Crystal record: CoAg3Au2Sn8 (Pm)

CoAg3Au2Sn8 was derived from Pd2AuSn4 (R-3m) by replacing 25% of the Pd by Ag in an ordered pattern, then replacing Ag by Co, then replacing Pd by Ag.

The geometry is from r2SCAN (our DFT code, 500 eV cutoff) under symmetry constraints. Single-point runs followed with the hybrid HSE06 (our DFT code). Values from PBEsol (our DFT code) and the machine-learned potential PET-OMat-S follow a separate relaxation.

Computing times, on virtual CPUs of a shared AMD EPYC server
Method | k-points | One run
r2SCAN (our DFT code) | 7×4×4 | 2.6 min on 2 CPUs
r2SCAN (VASP) | 7×4×4 | not given
PBEsol (our DFT code) | 7×4×4 | 2.9 min on 1 CPU
r2SCAN+rVV10 (our DFT code) | 7×4×4 | 1.9 min on 2 CPUs
HSE06 (our DFT code) | 7×4×4 | 2.8 min on 8 CPUs
PET-OMat-S | n/a | under 1 s on 1 CPU
One run is the wall time to compute the 14-atom cell from scratch, at fixed geometry with those k-points, plus any analysis of its bands, orbitals and charges, which differs between methods.

The properties listed below are for a state with no moment on Co. HSE06 tends to make a metal's bands too wide and its moments too large, so a GGA is often nearer to measurement. The density of states is a broadened average over interpolated bands, and can be 20% or more from the value at the Fermi level itself.

Property | r2SCAN | HSE06 | PBEsol | PET-OMat-S
Formation energy (eV/atom) | 0.040 | n/a | −0.079 | −0.044
Volume per atom (Å³) | 22.82 | n/a | 22.29 | 23.62
Bulk modulus (GPa) | n/a | n/a | n/a | 62
Density of states within 0.4 eV of E_F (states/eV per atom) | 0.42 | 0.35 | 0.44 | n/a

It has no band gap in r2SCAN. It has none in HSE06 either.

At 0 K, PET-OMat-S finds no imaginary vibration in a supercell of 28 atoms. In r2SCAN it is unstable against its elements.

The crystal is monoclinic (Pm). Its primitive cell in fractional coordinates:
a, b, c = 4.388, 7.717, 9.734 Å; α, β, γ = 75.8°, 90°, 90°
Co 0.5 0.6033 0.7038
Ag 0 0.0979 0.7072
Ag 0.5 0.4083 0.292
Ag 0 0.9007 0.2949
Sn 0.5 0.6983 0.423
Sn 0 0.1959 0.4106
Sn 0.5 0.3207 0.6066
Sn 0 0.7779 0.6177
Sn 0 0.4038 0.8386
Sn 0.5 0.861 0.8505
Sn 0 0.6207 0.133
Sn 0.5 0.123 0.1316
Au 0 0.9939 0.9977
Au 0.5 0.4947 0.9928